Relaxed structures: InGa5N6

Biaxial strain was applied to InGa5N6 in the (0001) plane. Positive strain is tensile. Indices refer to the conventional cell of the ordered crystal (P3m1). The atoms and the rest of the lattice relaxed, so that the only stress is the imposed one.

InGa5N6 (P3m1), -1.5% biaxial strain in the (0001) plane, relaxed in r2SCAN (VASP):
{"group": "P3m1", "cell": {"a": 3.195, "c": 16.057}, "sites": [["Ga", "1a", 0, 0, 0.1709], ["Ga", "1a", 0, 0, 0.4943], ["Ga", "1c", "2/3", "1/3", 0.0094], ["Ga", "1c", "2/3", "1/3", 0.3326], ["Ga", "1c", "2/3", "1/3", 0.656], ["In", "1a", 0, 0, 0.8317], ["N", "1a", 0, 0, 0.0497], ["N", "1a", 0, 0, 0.3731], ["N", "1a", 0, 0, 0.6964], ["N", "1c", "2/3", "1/3", 0.2113], ["N", "1c", "2/3", "1/3", 0.5347], ["N", "1c", "2/3", "1/3", 0.8898]]}

InGa5N6 (P3m1), -1.5% biaxial strain in the (0001) plane, relaxed in PBEsol (VASP):
{"group": "P3m1", "cell": {"a": 3.187, "c": 16.028}, "sites": [["Ga", "1a", 0, 0, 0.1709], ["Ga", "1a", 0, 0, 0.4944], ["Ga", "1c", "2/3", "1/3", 0.0093], ["Ga", "1c", "2/3", "1/3", 0.3326], ["Ga", "1c", "2/3", "1/3", 0.6562], ["In", "1a", 0, 0, 0.8314], ["N", "1a", 0, 0, 0.0496], ["N", "1a", 0, 0, 0.3731], ["N", "1a", 0, 0, 0.6964], ["N", "1c", "2/3", "1/3", 0.2114], ["N", "1c", "2/3", "1/3", 0.5348], ["N", "1c", "2/3", "1/3", 0.8898]]}

InGa5N6 (P3m1), +1.5% biaxial strain in the (0001) plane, relaxed in r2SCAN (VASP):
{"group": "P3m1", "cell": {"a": 3.292, "c": 15.815}, "sites": [["Ga", "1a", 0, 0, 0.1719], ["Ga", "1a", 0, 0, 0.4957], ["Ga", "1c", "2/3", "1/3", 0.0101], ["Ga", "1c", "2/3", "1/3", 0.3337], ["Ga", "1c", "2/3", "1/3", 0.6574], ["In", "1a", 0, 0, 0.8338], ["N", "1a", 0, 0, 0.0482], ["N", "1a", 0, 0, 0.372], ["N", "1a", 0, 0, 0.6956], ["N", "1c", "2/3", "1/3", 0.21], ["N", "1c", "2/3", "1/3", 0.5337], ["N", "1c", "2/3", "1/3", 0.8879]]}

InGa5N6 (P3m1), +1.5% biaxial strain in the (0001) plane, relaxed in PBEsol (VASP):
{"group": "P3m1", "cell": {"a": 3.284, "c": 15.785}, "sites": [["Ga", "1a", 0, 0, 0.1718], ["Ga", "1a", 0, 0, 0.4957], ["Ga", "1c", "2/3", "1/3", 0.01], ["Ga", "1c", "2/3", "1/3", 0.3338], ["Ga", "1c", "2/3", "1/3", 0.6576], ["In", "1a", 0, 0, 0.8335], ["N", "1a", 0, 0, 0.0481], ["N", "1a", 0, 0, 0.372], ["N", "1a", 0, 0, 0.6956], ["N", "1c", "2/3", "1/3", 0.2101], ["N", "1c", "2/3", "1/3", 0.5339], ["N", "1c", "2/3", "1/3", 0.8879]]}

InGa5N6 (P3m1), +3% biaxial strain in the (0001) plane, relaxed in r2SCAN (VASP):
{"group": "P3m1", "cell": {"a": 3.341, "c": 15.692}, "sites": [["Ga", "1a", 0, 0, 0.1723], ["Ga", "1a", 0, 0, 0.4962], ["Ga", "1c", "2/3", "1/3", 0.0105], ["Ga", "1c", "2/3", "1/3", 0.3342], ["Ga", "1c", "2/3", "1/3", 0.658], ["In", "1a", 0, 0, 0.8349], ["N", "1a", 0, 0, 0.0475], ["N", "1a", 0, 0, 0.3714], ["N", "1a", 0, 0, 0.6953], ["N", "1c", "2/3", "1/3", 0.2094], ["N", "1c", "2/3", "1/3", 0.5333], ["N", "1c", "2/3", "1/3", 0.887]]}

InGa5N6 (P3m1), +3% biaxial strain in the (0001) plane, relaxed in PBEsol (VASP):
{"group": "P3m1", "cell": {"a": 3.332, "c": 15.664}, "sites": [["Ga", "1a", 0, 0, 0.1722], ["Ga", "1a", 0, 0, 0.4963], ["Ga", "1c", "2/3", "1/3", 0.0104], ["Ga", "1c", "2/3", "1/3", 0.3343], ["Ga", "1c", "2/3", "1/3", 0.6582], ["In", "1a", 0, 0, 0.8346], ["N", "1a", 0, 0, 0.0474], ["N", "1a", 0, 0, 0.3715], ["N", "1a", 0, 0, 0.6953], ["N", "1c", "2/3", "1/3", 0.2095], ["N", "1c", "2/3", "1/3", 0.5334], ["N", "1c", "2/3", "1/3", 0.887]]}

InGa5N6 (P3m1), +3% biaxial strain in the (0001) plane, other dimensions held, relaxed in r2SCAN (VASP):
{"group": "P3m1", "cell": {"a": 3.341, "c": 15.936}, "sites": [["Ga", "1a", 0, 0, 0.1718], ["Ga", "1a", 0, 0, 0.4958], ["Ga", "1c", "2/3", "1/3", 0.0099], ["Ga", "1c", "2/3", "1/3", 0.3337], ["Ga", "1c", "2/3", "1/3", 0.6576], ["In", "1a", 0, 0, 0.8345], ["N", "1a", 0, 0, 0.0479], ["N", "1a", 0, 0, 0.3719], ["N", "1a", 0, 0, 0.6958], ["N", "1c", "2/3", "1/3", 0.2099], ["N", "1c", "2/3", "1/3", 0.5338], ["N", "1c", "2/3", "1/3", 0.8875]]}

InGa5N6 (P3m1), +3% biaxial strain in the (0001) plane, other dimensions held, relaxed in PBEsol (VASP):
{"group": "P3m1", "cell": {"a": 3.332, "c": 15.91}, "sites": [["Ga", "1a", 0, 0, 0.1717], ["Ga", "1a", 0, 0, 0.4958], ["Ga", "1c", "2/3", "1/3", 0.0098], ["Ga", "1c", "2/3", "1/3", 0.3338], ["Ga", "1c", "2/3", "1/3", 0.6578], ["In", "1a", 0, 0, 0.8342], ["N", "1a", 0, 0, 0.0479], ["N", "1a", 0, 0, 0.372], ["N", "1a", 0, 0, 0.6958], ["N", "1c", "2/3", "1/3", 0.2099], ["N", "1c", "2/3", "1/3", 0.5339], ["N", "1c", "2/3", "1/3", 0.8875]]}
